Relaxed structures: La2RhPdGe4

One point defect at a time was put into La2RhPdGe4: Ge vacancy (site 2 of 4); La vacancy (next to 10 Ge, 4 Pd and 1 Rh). The perfect cell has 32 atoms. Its lattice was held, and the atoms relaxed.

La2RhPdGe4 (Pm), relaxed in r2SCAN:
{"group": "Pm", "cell": {"a": 4.395, "b": 4.395, "c": 8.927, "beta": 104.25}, "sites": [["Ge", "1a", 0.3574, 0, 0.7154], ["Ge", "1a", 0.6499, 0, 0.2985], ["Ge", "1b", 0.5717, 0.5, 0.1438], ["Ge", "1b", 0.8559, 0.5, 0.7116], ["La", "1a", 0.9988, 0, 0.9983], ["La", "1b", 0.2163, 0.5, 0.4319], ["Pd", "1b", 0.4293, 0.5, 0.8586], ["Rh", "1a", 0.7892, 0, 0.5789]]}

La2RhPdGe4 (Pm), relaxed in PBEsol:
{"group": "Pm", "cell": {"a": 4.331, "b": 4.369, "c": 8.86, "beta": 104.15}, "sites": [["Ge", "1a", 0.3513, 0, 0.7032], ["Ge", "1a", 0.6418, 0, 0.284], ["Ge", "1b", 0.1443, 0.5, 0.2885], ["Ge", "1b", 0.4285, 0.5, 0.8556], ["La", "1a", 0.0007, 0, 0.0016], ["La", "1b", 0.784, 0.5, 0.5676], ["Pd", "1b", 0.5698, 0.5, 0.1397], ["Rh", "1a", 0.2112, 0, 0.4228]]}

A neutral Ge vacancy (site 2 of 4) in La2RhPdGe4 (Pm), 32-atom cell, relaxed in r2SCAN:
31
Lattice="-8.7903 0 0 0 -2.1977 8.6522 4.3952 8.7908 0" pbc="T T T"
La -4.395 0.029 0.009
La 0 0.041 0.016
La -4.395 4.361 0.004
La 0 4.368 0.008
Pd -6.581 2.201 1.229
Pd -2.209 2.201 1.229
Pd -2.199 6.59 1.224
Pd 2.199 6.59 1.224
Ge -6.562 -0.003 2.492
Ge -2.228 -0.003 2.492
Ge -4.395 2.186 2.493
Ge 0 2.24 2.479
Ge -2.193 4.395 2.503
Ge 2.193 4.395 2.503
Ge -4.395 6.556 2.478
Ge 0 6.606 2.471
Rh 0 0.001 3.507
Rh -4.395 -0.002 3.678
Rh -4.395 4.381 3.658
Rh 0 4.417 3.661
La -6.592 2.165 4.908
La -2.199 2.165 4.908
La -2.187 6.622 4.903
La 2.187 6.622 4.903
Ge -4.395 0.001 6.13
Ge -4.395 4.388 6.069
Ge 0 4.401 6.074
Ge -6.602 -0.002 7.374
Ge -2.189 -0.002 7.374
Ge -2.202 4.394 7.421
Ge 2.202 4.394 7.421

A neutral Ge vacancy (site 2 of 4) in La2RhPdGe4 (Pm), 32-atom cell, relaxed in PBEsol:
31
Lattice="-8.7388 0 0 0 -2.1656 8.5912 4.3694 8.6625 0" pbc="T T T"
La -4.369 0.026 0.017
La 0 0.029 0.01
La -4.369 4.302 0.006
La 0 4.311 0.013
Pd -6.555 2.162 1.195
Pd -2.184 2.162 1.195
Pd -2.194 6.501 1.206
Pd 2.194 6.501 1.206
Ge -4.369 2.159 2.45
Ge 0 6.502 2.444
Ge -6.549 0.002 2.486
Ge -2.19 0.002 2.486
Ge 0 2.181 2.458
Ge -2.183 4.328 2.477
Ge 2.183 4.328 2.477
Ge -4.369 6.487 2.464
Rh 0 0.004 3.592
Rh -4.369 4.324 3.641
Rh 0 4.339 3.645
Rh -4.369 0 3.651
La -6.545 2.141 4.868
La -2.194 2.141 4.868
La -2.17 6.519 4.862
La 2.17 6.519 4.862
Ge -4.369 4.309 6.039
Ge 0 4.36 6.044
Ge -4.369 -0.002 6.089
Ge -6.587 -0.002 7.304
Ge -2.152 -0.002 7.304
Ge -2.187 4.327 7.365
Ge 2.187 4.327 7.365

A neutral La vacancy (next to 10 Ge, 4 Pd and 1 Rh) in La2RhPdGe4 (Pm), 32-atom cell, relaxed in r2SCAN:
31
Lattice="-8.7903 0 0 0 -2.1977 8.6522 4.3952 8.7908 0" pbc="T T T"
La 0 8.786 0.006
Pd -6.596 2.198 1.243
Pd -2.194 2.198 1.243
Pd -2.207 6.598 1.238
Pd 2.207 6.598 1.238
Ge -6.621 0.002 2.471
Ge -2.169 0.002 2.471
Ge -4.395 2.203 2.477
Ge 0 2.162 2.457
Ge -2.191 4.397 2.498
Ge 2.191 4.397 2.498
Ge -4.395 6.639 2.453
Ge 0 6.581 2.469
Rh -4.395 -0.009 3.626
Rh -4.395 4.41 3.62
Rh 0 4.393 3.638
Rh 0 0 3.685
La -6.596 2.194 4.91
La -2.194 2.194 4.91
La -2.202 6.596 4.923
La 2.202 6.596 4.923
Ge -4.395 4.326 6.03
Ge -4.395 0.046 6.053
Ge 0 0.068 6.077
Ge 0 4.355 6.062
Ge -6.583 -0.049 7.432
Ge -2.208 -0.049 7.432
Ge -2.201 4.432 7.426
Ge 2.201 4.432 7.426
La -4.395 2.202 8.639
La 0 2.195 8.65

A neutral La vacancy (next to 10 Ge, 4 Pd and 1 Rh) in La2RhPdGe4 (Pm), 32-atom cell, relaxed in PBEsol:
31
Lattice="-8.7388 0 0 0 -2.1656 8.5912 4.3694 8.6625 0" pbc="T T T"
La 0 4.331 0.003
La 0 8.657 0.003
Pd -6.554 2.169 1.22
Pd -2.185 2.169 1.22
Pd -2.192 6.498 1.212
Pd 2.192 6.498 1.212
Ge 0 2.133 2.434
Ge -4.369 6.54 2.429
Ge 0 6.488 2.444
Ge -6.581 0.002 2.453
Ge -2.157 0.002 2.453
Ge -4.369 2.168 2.459
Ge -2.179 4.333 2.483
Ge 2.179 4.333 2.483
Rh -4.369 -0.01 3.616
Rh -4.369 4.345 3.61
Rh 0 4.332 3.627
Rh 0 0 3.677
La -6.56 2.161 4.873
La -2.179 2.161 4.873
La -2.185 6.501 4.876
La 2.185 6.501 4.876
Ge -4.369 0.049 6.025
Ge -4.369 4.25 6.002
Ge 0 4.291 6.035
Ge 0 0.081 6.053
Ge -6.545 -0.059 7.375
Ge -2.193 -0.059 7.375
Ge -2.191 4.376 7.367
Ge 2.191 4.376 7.367
La -4.369 2.166 8.583
